GaAl6As6Sb (R3m)

The starting structure is that of AlAs (F-43m), with 1/7 of the Al replaced by Ga and 1/7 of the As replaced by Sb in one ordered arrangement.

Method
The geometry is from PBE (VASP, 450 eV cutoff) under symmetry constraints. Values from the machine-learned potential PET-OMat-S+D3(BJ) follow a separate relaxation.

Computing times, on virtual CPUs of a shared server
Method | k-points | One run
PBE (VASP) | 7×7×7 | 3.4 min on 8 CPUs
PET-OMat-S+D3(BJ) | n/a | under 1 s on 1 CPU
One run is the wall time to compute the 14-atom cell from scratch, at fixed geometry with those k-points, plus any analysis of its bands, orbitals and charges, which differs between methods.

Properties
Property | Method and value
Band gap (eV) | PBE gives 0.13
Formation energy (eV/atom) | PBE gives −0.406, PET-OMat-S+D3(BJ) gives −0.329
Volume per atom (Å³) | PBE gives 24.48, PET-OMat-S+D3(BJ) gives 23.63
Bulk modulus (GPa) | PET-OMat-S+D3(BJ) gives 68

The PBE gap is so narrow that the bands may be crossed or inverted.

Stability
At 0 K, PET-OMat-S+D3(BJ) finds no imaginary vibration in a supercell of 56 atoms.

Structure
The crystal is trigonal, R3m (No. 160, hexagonal axes), with a = 4.106 Å, c = 70.402 Å. Its sites are Al 3a (0, 0, 0.7161), 3a (0, 0, 0.4295), 3a (0, 0, 0.1429), 3a (0, 0, 0.8562), 3a (0, 0, 0.5696), 3a (0, 0, 0.2829); Ga 3a (0, 0, 0.0026); As 3a (0, 0, 0.6809), 3a (0, 0, 0.3942), 3a (0, 0, 0.1076), 3a (0, 0, 0.8209), 3a (0, 0, 0.5343), 3a (0, 0, 0.2477); Sb 3a (0, 0, 0.9646). Ga has 3 As at 2.51 and 1 Sb at 2.67 Å.